Relaxed structures: GaAl3N4

In GaAl3N4, every Ga atom was replaced by Sc or In. Each began in the structure of GaAl3N4, and the atoms and the lattice relaxed within its symmetry.

GaAl3N4 (Pm), relaxed in PBEsol+D3(BJ) (GPAW):
{"group": "Pm", "cell": {"a": 5.04, "b": 3.131, "c": 5.421, "beta": 90.06}, "sites": [["Al", "1a", 0.5015, 0, 0.6648], ["Al", "1b", 0.0004, 0.5, 0.5014], ["Al", "1b", 0.5014, 0.5, 0.1693], ["Ga", "1a", 0.9997, 0, 0.9996], ["N", "1a", 0.1245, 0, 0.6572], ["N", "1a", 0.6077, 0, 0.9999], ["N", "1b", 0.1273, 0.5, 0.1772], ["N", "1b", 0.6233, 0.5, 0.5012]]}

GaAl3N4 (Pm), relaxed in WC (SIESTA):
{"group": "Pm", "cell": {"a": 5.065, "b": 3.139, "c": 5.434, "beta": 90.04}, "sites": [["Al", "1a", 0.5012, 0, 0.6654], ["Al", "1b", 0.0003, 0.5, 0.5012], ["Al", "1b", 0.5011, 0.5, 0.1688], ["Ga", "1a", 0.9995, 0, 0], ["N", "1a", 0.1237, 0, 0.6597], ["N", "1a", 0.6113, 0, 0.0001], ["N", "1b", 0.1258, 0.5, 0.1744], ["N", "1b", 0.623, 0.5, 0.501]]}

InAl3N4 (Pm), relaxed in PBEsol+D3(BJ) (GPAW):
{"group": "Pm", "cell": {"a": 5.17, "b": 3.186, "c": 5.565, "beta": 90.35}, "sites": [["Al", "1a", 0.5008, 0, 0.6604], ["Al", "1b", 0.0023, 0.5, 0.5009], ["Al", "1b", 0.4981, 0.5, 0.1745], ["In", "1a", 0.9984, 0, 0.9968], ["N", "1a", 0.1323, 0, 0.6405], ["N", "1a", 0.5847, 0, 0.9985], ["N", "1b", 0.1393, 0.5, 0.1966], ["N", "1b", 0.63, 0.5, 0.5023]]}

InAl3N4 (Pm), relaxed in WC (SIESTA):
{"group": "Pm", "cell": {"a": 5.215, "b": 3.21, "c": 5.606, "beta": 90.35}, "sites": [["Al", "1a", 0.5004, 0, 0.66], ["Al", "1b", 0.0021, 0.5, 0.5008], ["Al", "1b", 0.4979, 0.5, 0.1746], ["In", "1a", 0.9986, 0, 0.9972], ["N", "1a", 0.1324, 0, 0.6395], ["N", "1a", 0.5838, 0, 0.9985], ["N", "1b", 0.1402, 0.5, 0.1978], ["N", "1b", 0.6303, 0.5, 0.5022]]}

InAl3N4 (Pm), held on the lattice of GaAl3N4, relaxed in r2SCAN (VASP):
{"group": "Pm", "cell": {"a": 5.038, "b": 3.125, "c": 5.411, "beta": 90.04}, "sites": [["Al", "1a", 0.5012, 0, 0.6595], ["Al", "1b", 0.0026, 0.5, 0.502], ["Al", "1b", 0.4988, 0.5, 0.1752], ["In", "1a", 0.998, 0, 0.9969], ["N", "1a", 0.1331, 0, 0.6372], ["N", "1a", 0.5811, 0, 0.9987], ["N", "1b", 0.1403, 0.5, 0.1978], ["N", "1b", 0.6308, 0.5, 0.5032]]}

InAl3N4 (Pm), held on the lattice of GaAl3N4, relaxed in PBEsol (Quantum ESPRESSO):
{"group": "Pm", "cell": {"a": 5.047, "b": 3.131, "c": 5.42, "beta": 90.03}, "sites": [["Al", "1a", 0.5015, 0, 0.6598], ["Al", "1b", 0.0023, 0.5, 0.5023], ["Al", "1b", 0.4995, 0.5, 0.1749], ["In", "1a", 0.9977, 0, 0.997], ["N", "1a", 0.1327, 0, 0.6385], ["N", "1a", 0.5826, 0, 0.9988], ["N", "1b", 0.1394, 0.5, 0.1961], ["N", "1b", 0.6303, 0.5, 0.5033]]}
